Relaxed structures: In2S3

In In2S3, one In atom in 12 was replaced by Co, Ni or Au. All runs used one cell of 30 atoms, in which the atoms and the lattice relaxed.

Co substituting for In in In2S3 (R-3c), 1 in 12, relaxed in r2SCAN:
30
Lattice="3.2652 5.6554 0 6.5303 0 0 0 0 -17.5133" pbc="T T T"
In 6.53 3.77 -17.236
S 2.278 0.179 -16.085
S 5.237 1.883 -16.085
S 2.281 3.593 -16.085
In 0 0 -14.923
In 3.265 1.885 -14.218
S 4.575 0.007 -13.094
S 0.984 1.69 -13.094
S 4.237 3.959 -13.094
In 6.53 3.77 -11.978
In 0 0 -11.196
S 5.549 2.101 -10.125
S 8.467 3.755 -10.125
S 5.575 5.455 -10.125
In 3.265 1.885 -9.041
In 6.53 3.77 -8.183
S 4.491 0.179 -7.202
S 1.174 1.677 -7.202
S 4.13 3.8 -7.202
Co 0 0 -6.009
In 3.265 1.885 -5.583
S 1.821 0 -4.539
S 5.62 1.577 -4.539
S 2.355 4.078 -4.539
In 6.53 3.77 -3.514
In 0 0 -2.545
S 7.551 2.118 -1.586
S 4.589 3.713 -1.586
S 7.451 5.48 -1.586
In 3.265 1.885 -0.376

Co substituting for In in In2S3 (R-3c), 1 in 12, relaxed in PBEsol:
30
Lattice="3.2494 5.6281 0 6.4987 0 0 0 0 -17.358" pbc="T T T"
In 6.499 3.752 -17.086
S 2.275 0.188 -15.944
S 5.198 1.876 -15.944
S 2.275 3.564 -15.944
In 0 0 -14.804
In 3.249 1.876 -14.075
S 4.571 0.011 -12.966
S 0.973 1.664 -12.966
S 4.204 3.953 -12.966
In 6.499 3.752 -11.89
In 0 0 -11.056
S 5.531 2.11 -10.02
S 8.404 3.735 -10.02
S 5.561 5.411 -10.02
In 3.249 1.876 -8.961
In 6.499 3.752 -8.073
S 4.499 0.184 -7.125
S 1.159 1.64 -7.125
S 4.09 3.804 -7.125
Co 0 0 -5.967
In 3.249 1.876 -5.525
S 1.77 0.007 -4.516
S 5.608 1.529 -4.516
S 2.37 4.092 -4.516
In 6.499 3.752 -3.56
In 0 0 -2.481
S 7.517 2.134 -1.597
S 4.589 3.679 -1.597
S 7.391 5.442 -1.597
In 3.249 1.876 -0.392

Ni substituting for In in In2S3 (R-3c), 1 in 12, spin-polarized, relaxed in r2SCAN:
30
Lattice="3.27 5.6637 0 6.5399 0 0 0 0 -17.5915" pbc="T T T"
In 6.54 3.776 -17.285
S 2.284 0.183 -16.149
S 5.24 1.886 -16.149
S 2.287 3.595 -16.149
In 0 0 -14.996
In 3.27 1.888 -14.282
S 4.581 0.004 -13.164
S 0.983 1.695 -13.164
S 4.246 3.965 -13.164
In 6.54 3.776 -12.04
In 0 0 -11.274
S 5.56 2.098 -10.195
S 8.483 3.766 -10.195
S 5.577 5.463 -10.195
In 3.27 1.888 -9.103
In 6.54 3.776 -8.255
S 4.453 0.196 -7.269
S 1.213 1.709 -7.269
S 4.144 3.759 -7.269
Ni 0 0 -6.062
In 3.27 1.888 -5.59
S 5.613 1.622 -4.526
S 8.869 4.05 -4.526
S 5.138 5.656 -4.526
In 6.54 3.776 -3.452
In 0 0 -2.579
S 7.548 2.105 -1.556
S 4.588 3.738 -1.556
S 7.483 5.485 -1.556
In 3.27 1.888 -0.374

Ni substituting for In in In2S3 (R-3c), 1 in 12, spin-polarized, relaxed in PBEsol:
30
Lattice="3.2526 5.6337 0 6.5053 0 0 0 0 -17.4335" pbc="T T T"
In 6.505 3.756 -17.13
S 2.279 0.193 -16.005
S 5.199 1.877 -16.005
S 2.28 3.564 -16.005
In 0 0 -14.872
In 3.253 1.878 -14.134
S 4.574 0.007 -13.034
S 0.972 1.669 -13.034
S 4.212 3.958 -13.034
In 6.505 3.756 -11.944
In 0 0 -11.132
S 5.539 2.106 -10.084
S 8.417 3.744 -10.084
S 5.56 5.417 -10.084
In 3.253 1.878 -9.021
In 6.505 3.756 -8.138
S 4.471 0.201 -7.191
S 1.191 1.661 -7.191
S 4.096 3.771 -7.191
Ni 0 0 -6.01
In 3.253 1.878 -5.546
S 5.601 1.573 -4.513
S 8.847 4.064 -4.513
S 5.067 5.63 -4.513
In 6.505 3.756 -3.487
In 0 0 -2.521
S 7.51 2.118 -1.566
S 4.585 3.705 -1.566
S 7.421 5.444 -1.566
In 3.253 1.878 -0.387

Au substituting for In in In2S3 (R-3c), 1 in 12, relaxed in r2SCAN:
30
Lattice="3.3609 5.8026 -0.1673 6.5457 0.1017 -0.0719 0.192 0.4055 -17.7651" pbc="T T T"
In 6.688 4.243 -17.54
S 5.382 2.337 -16.387
S 2.472 4.031 -16.409
S 2.419 0.567 -16.315
In 6.695 0.452 -15.23
In 3.436 2.367 -14.503
S 4.483 4.489 -13.477
S 4.75 0.485 -13.383
S 7.708 2.235 -13.441
In 6.805 4.377 -12.384
In 6.723 0.514 -11.516
S 8.755 4.418 -10.592
S 5.861 6.038 -10.552
S 5.759 2.634 -10.46
In 3.465 2.442 -9.38
In 6.801 4.308 -8.619
S 1.562 2.181 -7.668
S 4.621 0.541 -7.459
S 4.502 4.063 -7.437
Au 3.455 5.899 -6.283
In 3.241 1.986 -5.747
S 5.27 5.814 -4.689
S 5.558 1.654 -4.584
S 2.265 3.9 -4.443
In 6.577 3.753 -3.477
In 9.809 5.753 -2.806
S 4.587 3.753 -1.664
S 7.504 5.572 -1.716
S 7.454 2.069 -1.558
In 3.23 1.871 -0.433

Au substituting for In in In2S3 (R-3c), 1 in 12, relaxed in PBEsol:
30
Lattice="3.342 5.7704 -0.1618 6.5169 0.0964 -0.0718 0.1925 0.3895 -17.6241" pbc="T T T"
In 6.659 4.208 -17.393
S 5.345 2.314 -16.255
S 2.467 3.986 -16.275
S 2.417 0.566 -16.188
In 6.666 0.433 -15.125
In 3.421 2.338 -14.37
S 4.451 4.461 -13.359
S 4.745 0.463 -13.269
S 7.666 2.187 -13.328
In 6.771 4.332 -12.293
In 6.696 0.493 -11.403
S 8.696 4.377 -10.488
S 5.743 2.62 -10.374
S 5.84 5.975 -10.448
In 3.451 2.408 -9.312
In 6.771 4.262 -8.517
S 1.54 2.12 -7.599
S 4.606 0.545 -7.412
S 4.465 4.017 -7.36
Au 3.44 5.873 -6.243
In 3.234 1.98 -5.694
S 5.237 5.792 -4.643
S 5.539 1.627 -4.546
S 8.776 4.024 -4.523
In 6.548 3.736 -3.486
In 9.766 5.718 -2.759
S 4.577 3.72 -1.661
S 7.456 5.523 -1.703
S 7.415 2.074 -1.556
In 3.214 1.861 -0.443
